Relaxed structures: Mo3FeS4

In Mo3FeS4, a fraction x of the Mo atoms was replaced by W. Every composition used one cell of 16 atoms with 6 of these sites, and the atoms and the lattice relaxed.

Mo3FeS4 (P-1), spin-polarized, relaxed in r2SCAN:
{"group": "P-1", "cell": {"a": 6.48, "b": 6.523, "c": 6.531, "alpha": 98.07, "beta": 91.35, "gamma": 95.77}, "sites": [["Fe", "2i", 0.0071, 0.8527, 0.5921], ["Mo", "2i", 0.2255, 0.4108, 0.0483], ["Mo", "2i", 0.4172, 0.5371, 0.7283], ["Mo", "2i", 0.456, 0.7764, 0.099], ["S", "2i", 0.1407, 0.7215, 0.8879], ["S", "2i", 0.2044, 0.1864, 0.7132], ["S", "2i", 0.2649, 0.6394, 0.3826], ["S", "2i", 0.359, 0.1395, 0.2267]]}

Mo3FeS4 (P-1), spin-polarized, relaxed in PBEsol:
{"group": "P-1", "cell": {"a": 6.369, "b": 6.375, "c": 6.385, "alpha": 97.15, "beta": 90.78, "gamma": 96.0}, "sites": [["Fe", "2i", 0.002, 0.1495, 0.4021], ["Mo", "2i", 0.2154, 0.4086, 0.0517], ["Mo", "2i", 0.4163, 0.5357, 0.7191], ["Mo", "2i", 0.4585, 0.7868, 0.0989], ["S", "2i", 0.1473, 0.7266, 0.8854], ["S", "2i", 0.2003, 0.182, 0.7156], ["S", "2i", 0.2598, 0.6428, 0.3813], ["S", "2i", 0.3561, 0.1404, 0.2375]]}

Mo5WFe2S8 (P1), spin-polarized, relaxed in PBEsol:
16
Lattice="6.3667 -0.0011 0.0308 -0.6616 6.3427 0.0131 -0.1177 -0.8242 6.3357" pbc="T T T"
W 1.1 2.551 0.339
Mo 2.39 4.912 0.649
S 5.241 1.637 0.755
S 2.142 0.697 1.521
Mo 3.38 2.715 1.805
S 4.52 4.955 1.831
S 1.179 3.763 2.429
Fe 6.214 0.616 2.597
Fe 5.702 4.9 3.834
S 4.408 1.751 3.949
S 1.066 0.561 4.549
Mo 2.217 2.804 4.571
S 3.444 4.821 4.856
S 0.357 3.88 5.618
Mo 3.207 0.606 5.728
Mo 4.499 2.969 6.037

MoW2FeS4 (P-1), spin-polarized, relaxed in PBEsol:
{"group": "P-1", "cell": {"a": 6.37, "b": 6.373, "c": 6.394, "alpha": 90.86, "beta": 96.95, "gamma": 95.62}, "sites": [["Fe", "2i", 0.1498, 0.003, 0.4048], ["Mo", "2i", 0.464, 0.5844, 0.2824], ["S", "2i", 0.1408, 0.357, 0.2404], ["S", "2i", 0.1801, 0.2012, 0.718], ["S", "2i", 0.2717, 0.8541, 0.116], ["S", "2i", 0.355, 0.7425, 0.6202], ["W", "2i", 0.2118, 0.5427, 0.902], ["W", "2i", 0.4091, 0.2149, 0.052]]}

MoW5Fe2S8 (P1), spin-polarized, relaxed in PBEsol:
16
Lattice="6.3821 0.0126 0.0293 -0.6497 6.3425 0.0378 -0.1213 -0.8 6.3373" pbc="T T T"
W 1.097 2.553 0.351
W 2.397 4.928 0.66
S 5.257 1.637 0.776
S 2.155 0.697 1.546
W 3.388 2.722 1.818
S 4.531 4.969 1.848
S 1.18 3.785 2.437
Fe -0.11 0.615 2.564
Fe 5.729 4.934 3.851
S 4.431 1.776 3.959
S 1.078 0.577 4.564
Mo 2.217 2.838 4.576
S 3.454 4.857 4.865
S 0.356 3.916 5.634
W 3.214 0.631 5.737
W 4.514 3.003 6.047

W3FeS4 (P-1), spin-polarized, relaxed in PBEsol:
{"group": "P-1", "cell": {"a": 6.383, "b": 6.383, "c": 6.393, "alpha": 95.93, "beta": 90.82, "gamma": 96.41}, "sites": [["Fe", "2i", 0.4002, 0.1462, 0.0078], ["S", "2i", 0.1172, 0.2712, 0.8523], ["S", "2i", 0.2416, 0.1383, 0.3563], ["S", "2i", 0.2828, 0.8166, 0.799], ["S", "2i", 0.3805, 0.6423, 0.2578], ["W", "2i", 0.0529, 0.4079, 0.2141], ["W", "2i", 0.0979, 0.7879, 0.4583], ["W", "2i", 0.2821, 0.4625, 0.5833]]}
